VRh3O6 (Cmmm)

The starting structure is that of MnPt3O6 (Cmmm), with Mn replaced by V, and Pt replaced by Rh.

Method
VASP relaxed the atoms and the lattice in PBE+U, with PBE PAW potentials (O, V_pv, Rh_pv), a 520 eV cutoff, Gaussian smearing of 0.05 eV, U = 3.25 eV on V d and 4×4×7 k-points along the computed cell's own vectors. r2SCAN was run once at that geometry, with no U, from the same starting spins. The spins are collinear and spin–orbit coupling is left out, so no moment has an orbital part. An atom's moment is the part within a sphere round it, so the atoms' moments needn't add up to the cell's. In a test, such moments on V to Ni lay typically 0.2 to 0.4 μB from measured ordered moments. In a test, a search of spin orders like the one below ended with antiparallel spins for three in four known antiferromagnets, and with parallel ones for seven in eight ferromagnets.

Computing times, on virtual CPUs of a shared server
Method | k-points | Work | Runs | Total CPU time
PBE+U (VASP) | 4×4×7 | 1 cell of 10 atoms, relaxed | 8 | 1.8 h
r2SCAN (VASP) | 4×4×7 | 1 cell of 10 atoms, fixed geometry | 1 | 13 min
A total includes any relaxation, mostly from another method's geometry, and further runs for band edges, spin states, other properties or references, whose cells and meshes can differ.

A machine-learned potential finds that the relaxed structure, once disturbed, distorts and gains about 14 meV per atom or more. In a metal, r2SCAN tends to overstate moments. The PBE+U formation energy is against the pure elements, each relaxed by the same method but with no U on V. It includes the fitted corrections of Wang et al. (2021) that the Materials Project uses: −0.687 eV for each O and −1.700 eV for each V. In a test on known compounds, such values lay typically 0.05 eV per atom from measured enthalpies, and over 0.18 in one case of ten. It doesn't show whether the crystal is stable against other compounds.

Structure
The crystal is orthorhombic (Cmmm). Its 10-atom cell in extended XYZ format, in Å:
10
Lattice="3.4846 -4.9576 0 3.4846 4.9576 0 0 0 3.1937" pbc="T T T"
O 5.493 1.269 0
O 1.476 -1.269 0
O 5.493 -1.269 0
O 1.476 1.269 0
O 3.485 -1.381 1.597
O 3.485 1.381 1.597
V 3.485 0 0
Rh 0 0 0
Rh 1.742 2.479 1.597
Rh 1.742 -2.479 1.597

Spin moments in μB, in the same order of atoms:
PBE+U: 0.04 0.04 0.04 0.04 −0.01 −0.01 1.98 0.63 0.20 0.20
r2SCAN: 0.03 0.03 0.03 0.03 −0.03 −0.03 1.81 0.73 0.06 0.06

Results
Property | Method and value
Net spin moment of the 10-atom cell | PBE+U gives 3.35 μB, r2SCAN gives 2.89 μB
Formation energy | PBE+U gives −1.449 eV/atom
Volume | PBE+U gives 11.03 Å³ per atom

In PBE+U the state given has parallel spins, and no gap or one of under 0.1 eV. Its spins started with sizes of 3 μB on V and 1 μB on Rh. The crystal was first relaxed from a start with parallel spins, and two other patterns of signs were then tried at that geometry. The first state is the one given. The nearest other had antiparallel spins that cancel, and lay 2 meV per atom of Rh or V above it. So small a difference leaves the true order open. The relaxation kept the symmetry of the atoms and their starting spins. Any distortions of under 0.02 Å were then averaged out.